Relaxed structures: VPd2Zn

Films of VPd2Zn with (110) faces were cut to different thicknesses. Each has the bulk's composition, and bare surfaces. The in-plane lattice was held at the bulk's, and all atoms relaxed.

VPd2Zn (P4/mmm), relaxed in r2SCAN+D3(BJ):
{"group": "P4/mmm", "cell": {"a": 2.73, "c": 7.325}, "sites": [["Pd", "2h", 0.5, 0.5, 0.2528], ["V", "1a", 0, 0, 0], ["Zn", "1b", 0, 0, 0.5]]}

The (110) surface of VPd2Zn (P4/mmm), 3.9 Å film, relaxed in r2SCAN:
8
Lattice="7.3807 0 0 0 3.8822 0 0 0 14.9288" pbc="T T F"
Zn 3.69 1.941 6.449
Pd 1.91 0 6.491
Pd 5.471 0 6.491
V 0 1.941 6.746
V 0 0 8.183
Pd 1.91 1.941 8.437
Pd 5.471 1.941 8.437
Zn 3.69 0 8.48

The (110) surface of VPd2Zn (P4/mmm), 3.9 Å film, relaxed in PBEsol:
8
Lattice="7.3487 0 0 0 3.8573 0 0 0 14.9288" pbc="T T F"
Pd 1.885 0 6.503
Pd 5.464 0 6.503
Zn 3.674 1.929 6.456
V 0 1.929 6.73
V 0 0 8.199
Pd 1.885 1.929 8.426
Pd 5.464 1.929 8.426
Zn 3.674 0 8.472

The (110) surface of VPd2Zn (P4/mmm), 3.9 Å film, relaxed in r2SCAN+D3(BJ):
8
Lattice="7.3265 0 0 0 3.861 0 0 0 14.9288" pbc="T T F"
Zn 3.663 1.93 6.434
Pd 1.898 0 6.484
Pd 5.429 0 6.484
V 0 1.93 6.734
V 0 0 8.195
Pd 1.898 1.93 8.444
Pd 5.429 1.93 8.444
Zn 3.663 0 8.494

The (110) surface of VPd2Zn (P4/mmm), 5.8 Å film, relaxed in r2SCAN:
12
Lattice="7.3807 0 0 0 3.8822 0 0 0 16.8575" pbc="T T F"
Zn 3.69 1.941 6.273
Pd 1.877 0 6.481
Pd 5.504 0 6.481
V 0 1.941 6.922
V 0 0 8.429
Zn 3.69 0 8.429
Pd 2.067 1.941 8.429
Pd 5.313 1.941 8.429
V 0 1.941 9.935
Pd 1.877 0 10.376
Pd 5.504 0 10.376
Zn 3.69 1.941 10.585

The (110) surface of VPd2Zn (P4/mmm), 5.8 Å film, relaxed in PBEsol:
12
Lattice="7.3487 0 0 0 3.8573 0 0 0 16.8575" pbc="T T F"
Zn 3.674 1.929 6.284
Pd 1.868 0 6.499
Pd 5.481 0 6.499
V 0 1.929 6.909
V 0 0 8.429
Zn 3.674 0 8.429
Pd 2.035 1.929 8.429
Pd 5.314 1.929 8.429
V 0 1.929 9.948
Pd 1.868 0 10.358
Pd 5.481 0 10.358
Zn 3.674 1.929 10.573

The (110) surface of VPd2Zn (P4/mmm), 5.8 Å film, relaxed in r2SCAN+D3(BJ):
12
Lattice="7.3265 0 0 0 3.861 0 0 0 16.8575" pbc="T T F"
Zn 3.663 1.93 6.265
Pd 1.863 0 6.471
Pd 5.464 0 6.471
V 0 1.93 6.901
V 0 0 8.429
Zn 3.663 0 8.429
Pd 2.046 1.93 8.429
Pd 5.281 1.93 8.429
V 0 1.93 9.956
Pd 1.863 0 10.386
Pd 5.464 0 10.386
Zn 3.663 1.93 10.592

The (110) surface of VPd2Zn (P4/mmm), 7.7 Å film, spin-polarized, relaxed in r2SCAN:
16
Lattice="7.3807 0 0 0 3.8822 0 0 0 18.7863" pbc="T T F"
Zn 3.69 1.941 6.308
Pd 1.935 0 6.462
Pd 5.446 0 6.462
V 0 1.941 6.469
Zn 3.69 0 8.407
Pd 1.879 1.941 8.389
Pd 5.502 1.941 8.389
V 0 0 8.46
V 0 1.941 10.327
Pd 1.879 0 10.397
Pd 5.502 0 10.397
Zn 3.69 1.941 10.379
V 0 0 12.317
Pd 1.935 1.941 12.324
Pd 5.446 1.941 12.324
Zn 3.69 0 12.478

The (110) surface of VPd2Zn (P4/mmm), 7.7 Å film, spin-polarized, relaxed in PBEsol:
16
Lattice="7.3487 0 0 0 3.8573 0 0 0 18.7863" pbc="T T F"
Zn 3.674 1.929 6.32
Pd 1.779 0 6.494
Pd 5.57 0 6.494
V 0 1.929 6.887
Zn 3.674 0 8.29
Pd 1.972 1.929 8.422
Pd 5.377 1.929 8.422
V 0 0 8.531
V 0 1.929 10.255
Pd 1.972 0 10.364
Pd 5.377 0 10.364
Zn 3.674 1.929 10.496
V 0 0 11.899
Pd 1.779 1.929 12.292
Pd 5.57 1.929 12.292
Zn 3.674 0 12.467

The (110) surface of VPd2Zn (P4/mmm), 7.7 Å film, spin-polarized, relaxed in r2SCAN+D3(BJ):
16
Lattice="7.3265 0 0 0 3.861 0 0 0 18.7863" pbc="T T F"
Zn 3.663 1.93 6.298
Pd 1.92 0 6.457
Pd 5.407 0 6.457
V 0 1.93 6.466
Zn 3.663 0 8.407
Pd 1.87 1.93 8.39
Pd 5.456 1.93 8.39
V 0 0 8.459
V 0 1.93 10.328
Pd 1.87 0 10.397
Pd 5.456 0 10.397
Zn 3.663 1.93 10.38
V 0 0 12.32
Pd 1.92 1.93 12.329
Pd 5.407 1.93 12.329
Zn 3.663 0 12.488
